Relaxed structures: HfSnSi2O8

Biaxial strain was applied to HfSnSi2O8 in the (110) plane. Positive strain is tensile. The atoms and the rest of the lattice relaxed, so that the only stress is the imposed one.

HfSnSi2O8 (I-4m2), +1% biaxial strain in the (110) plane, relaxed in PBE (GPAW):
{"group": "F222", "cell": {"a": 6.127, "b": 9.262, "c": 9.465}, "sites": [["Hf", "4c", 0.25, 0.25, 0.25], ["O", "16k", 0.0655, 0.158, 0.8414], ["O", "16k", 0.181, 0.0929, 0.4075], ["Si", "4b", 0, 0, 0.5], ["Si", "4d", 0.25, 0.25, 0.75], ["Sn", "4a", 0, 0, 0]]}

HfSnSi2O8 (I-4m2), +2% biaxial strain in the (110) plane, relaxed in PBE (GPAW):
{"group": "F222", "cell": {"a": 6.187, "b": 9.154, "c": 9.559}, "sites": [["Hf", "4c", 0.25, 0.25, 0.25], ["O", "16k", 0.0656, 0.1579, 0.8411], ["O", "16k", 0.1803, 0.093, 0.4075], ["Si", "4b", 0, 0, 0.5], ["Si", "4d", 0.25, 0.25, 0.75], ["Sn", "4a", 0, 0, 0]]}

HfSnSi2O8 (I-4m2), +3% biaxial strain in the (110) plane, relaxed in PBE (GPAW):
{"group": "F222", "cell": {"a": 6.248, "b": 9.048, "c": 9.652}, "sites": [["Hf", "4c", 0.25, 0.25, 0.25], ["O", "16k", 0.0659, 0.1579, 0.8409], ["O", "16k", 0.1795, 0.093, 0.4074], ["Si", "4b", 0, 0, 0.5], ["Si", "4d", 0.25, 0.25, 0.75], ["Sn", "4a", 0, 0, 0]]}

HfSnSi2O8 (I-4m2), +3% biaxial strain in the (110) plane, other dimensions held, relaxed in PBE (GPAW):
{"group": "F222", "cell": {"a": 6.248, "b": 9.371, "c": 9.652}, "sites": [["Hf", "4c", 0.25, 0.25, 0.25], ["O", "16k", 0.0651, 0.1591, 0.8401], ["O", "16k", 0.1802, 0.0924, 0.408], ["Si", "4b", 0, 0, 0.5], ["Si", "4d", 0.25, 0.25, 0.75], ["Sn", "4a", 0, 0, 0]]}
